Relaxed structures: Sn3Se4Te2

In Sn3Se4Te2, every Sn atom was replaced by Ti, Zr or Mo. Each began in the structure of Sn3Se4Te2, and the atoms and the lattice relaxed within its symmetry.

Sn3Se4Te2 (P-3m1), relaxed in rev-vdW-DF2 (Quantum ESPRESSO):
{"group": "P-3m1", "cell": {"a": 3.941, "c": 18.772}, "sites": [["Se", "2d", "1/3", "2/3", 0.2571], ["Se", "2d", "1/3", "2/3", 0.5747], ["Sn", "1a", 0, 0, 0], ["Sn", "2c", 0, 0, 0.3418], ["Te", "2d", "1/3", "2/3", 0.9]]}

Ti3Se4Te2 (P-3m1), relaxed in rev-vdW-DF2 (Quantum ESPRESSO):
{"group": "P-3m1", "cell": {"a": 3.591, "c": 18.618}, "sites": [["Se", "2d", "1/3", "2/3", 0.2597], ["Se", "2d", "1/3", "2/3", 0.5783], ["Te", "2d", "1/3", "2/3", 0.9036], ["Ti", "1a", 0, 0, 0], ["Ti", "2c", 0, 0, 0.341]]}

Zr3Se4Te2 (P-3m1), relaxed in rev-vdW-DF2 (Quantum ESPRESSO):
{"group": "P-3m1", "cell": {"a": 3.809, "c": 19.108}, "sites": [["Se", "2d", "1/3", "2/3", 0.2579], ["Se", "2d", "1/3", "2/3", 0.5782], ["Te", "2d", "1/3", "2/3", 0.9024], ["Zr", "1a", 0, 0, 0], ["Zr", "2c", 0, 0, 0.3401]]}

Mo3Se4Te2 (P-3m1), unstable to distortion according to a learned potential, relaxed in rev-vdW-DF2 (Quantum ESPRESSO):
{"group": "P-3m1", "cell": {"a": 3.378, "c": 20.071}, "sites": [["Mo", "1a", 0, 0, 0], ["Mo", "2c", 0, 0, 0.3432], ["Se", "2d", "1/3", "2/3", 0.2604], ["Se", "2d", "1/3", "2/3", 0.5742], ["Te", "2d", "1/3", "2/3", 0.9047]]}

Ti3Se4Te2 (P-3m1), held on the lattice of Sn3Se4Te2, relaxed in rev-vdW-DF2 (Quantum ESPRESSO):
{"group": "P-3m1", "cell": {"a": 3.941, "c": 18.782}, "sites": [["Se", "2d", "1/3", "2/3", 0.265], ["Se", "2d", "1/3", "2/3", 0.59], ["Te", "2d", "1/3", "2/3", 0.9121], ["Ti", "1a", 0, 0, 0], ["Ti", "2c", 0, 0, 0.3382]]}
